Relaxed structures: K2PdS2

The outermost plane of K on both faces of a (100) film of K2PdS2 was replaced by Na or Rb. The film has 25 atoms in its cell. They relaxed, at the in-plane lattice that an earlier step gave it.

A (100) film of K2PdS2, about 9 Å thick, relaxed in PBEsol:
25
Lattice="9.3345 0 0 0 7.0092 0 0 0 20.2008" pbc="T T F"
S 4.667 2.418 6.283
S 4.667 4.592 6.283
K 1.802 3.505 6.36
K 7.532 3.505 6.36
Pd 0 0 7.073
K 2.873 0 8.217
K 6.462 0 8.217
S 0 1.818 8.336
Pd 4.667 3.505 8.342
S 0 5.192 8.336
Pd 0 0 10.1
S 4.667 1.936 10.1
K 1.859 3.505 10.1
K 7.476 3.505 10.1
S 4.667 5.073 10.1
S 0 1.818 11.865
Pd 4.667 3.505 11.859
S 0 5.192 11.865
K 2.873 0 11.983
K 6.462 0 11.983
Pd 0 0 13.128
K 1.802 3.505 13.841
K 7.532 3.505 13.841
S 4.667 2.418 13.918
S 4.667 4.592 13.918

A (100) film of K2PdS2, about 9 Å thick, relaxed in r2SCAN:
25
Lattice="9.3345 0 0 0 7.0092 0 0 0 20.2008" pbc="T T F"
S 4.667 2.413 6.253
K 1.787 3.505 6.294
K 7.548 3.505 6.294
S 4.667 4.597 6.253
Pd 0 0 6.964
K 2.869 0 8.189
K 6.466 0 8.189
S 0 1.803 8.283
Pd 4.667 3.505 8.33
S 0 5.206 8.283
Pd 0 0 10.1
S 4.667 1.916 10.1
K 1.843 3.505 10.1
K 7.492 3.505 10.1
S 4.667 5.093 10.1
S 0 1.803 11.918
Pd 4.667 3.505 11.871
S 0 5.206 11.918
K 2.869 0 12.012
K 6.466 0 12.012
Pd 0 0 13.237
S 4.667 2.413 13.948
K 1.787 3.505 13.907
K 7.548 3.505 13.907
S 4.667 4.597 13.948

A (100) film of K2PdS2, about 9 Å thick, with Na for the outermost K, relaxed in PBEsol:
25
Lattice="9.3345 0 0 0 7.0092 0 0 0 20.6439" pbc="T T F"
S 4.667 2.418 6.526
S 4.667 4.591 6.526
Na 1.9 3.505 6.954
Na 7.434 3.505 6.954
Pd 0 0 7.346
K 2.885 0 8.407
K 6.449 0 8.407
S 0 1.879 8.504
S 0 5.13 8.504
Pd 4.667 3.505 8.575
Pd 0 0 10.322
S 4.667 1.922 10.322
K 1.852 3.505 10.322
K 7.482 3.505 10.322
S 4.667 5.087 10.322
S 0 1.879 12.14
Pd 4.667 3.505 12.069
S 0 5.13 12.14
K 2.885 0 12.237
K 6.449 0 12.237
Pd 0 0 13.298
Na 1.9 3.505 13.69
Na 7.434 3.505 13.69
S 4.667 2.418 14.118
S 4.667 4.591 14.118

A (100) film of K2PdS2, about 9 Å thick, with Na for the outermost K, relaxed in r2SCAN:
25
Lattice="9.3345 0 0 0 7.0092 0 0 0 20.6439" pbc="T T F"
S 4.667 2.416 6.498
S 4.667 4.593 6.498
Na 1.899 3.505 6.922
Na 7.435 3.505 6.922
Pd 0 0 7.205
K 2.875 0 8.379
K 6.46 0 8.379
S 0 1.86 8.434
S 0 5.15 8.434
Pd 4.667 3.505 8.565
Pd 0 0 10.322
S 4.667 1.902 10.322
K 1.828 3.505 10.322
K 7.507 3.505 10.322
S 4.667 5.107 10.322
Pd 4.667 3.505 12.079
S 0 1.86 12.21
S 0 5.15 12.21
K 2.875 0 12.265
K 6.46 0 12.265
Pd 0 0 13.439
Na 1.899 3.505 13.722
Na 7.435 3.505 13.722
S 4.667 2.416 14.146
S 4.667 4.593 14.146

A (100) film of K2PdS2, about 9 Å thick, with Rb for the outermost K, relaxed in PBEsol:
25
Lattice="9.3345 0 0 0 7.0092 0 0 0 20.6439" pbc="T T F"
Rb 1.74 3.505 6.37
Rb 7.595 3.505 6.37
S 4.667 2.414 6.508
S 4.667 4.596 6.508
Pd 0 0 7.29
K 2.871 0 8.447
K 6.464 0 8.447
S 0 1.807 8.57
Pd 4.667 3.505 8.562
S 0 5.203 8.57
Pd 0 0 10.322
S 4.667 1.938 10.322
K 1.863 3.505 10.322
K 7.472 3.505 10.322
S 4.667 5.071 10.322
S 0 1.807 12.074
Pd 4.667 3.505 12.082
S 0 5.203 12.074
K 2.871 0 12.197
K 6.464 0 12.197
Pd 0 0 13.354
S 4.667 2.414 14.136
S 4.667 4.596 14.136
Rb 1.74 3.505 14.274
Rb 7.595 3.505 14.274

A (100) film of K2PdS2, about 9 Å thick, with Rb for the outermost K, relaxed in r2SCAN:
25
Lattice="9.3345 0 0 0 7.0092 0 0 0 20.6439" pbc="T T F"
Rb 1.725 3.505 6.277
Rb 7.61 3.505 6.277
S 4.667 2.405 6.481
S 4.667 4.604 6.481
Pd 0 0 7.193
K 2.868 0 8.419
K 6.466 0 8.419
S 0 1.797 8.518
S 0 5.212 8.518
Pd 4.667 3.505 8.551
Pd 0 0 10.322
S 4.667 1.919 10.322
K 1.848 3.505 10.322
K 7.486 3.505 10.322
S 4.667 5.09 10.322
S 0 1.797 12.126
Pd 4.667 3.505 12.093
S 0 5.212 12.126
K 2.868 0 12.225
K 6.466 0 12.225
Pd 0 0 13.451
S 4.667 2.405 14.163
S 4.667 4.604 14.163
Rb 1.725 3.505 14.367
Rb 7.61 3.505 14.367
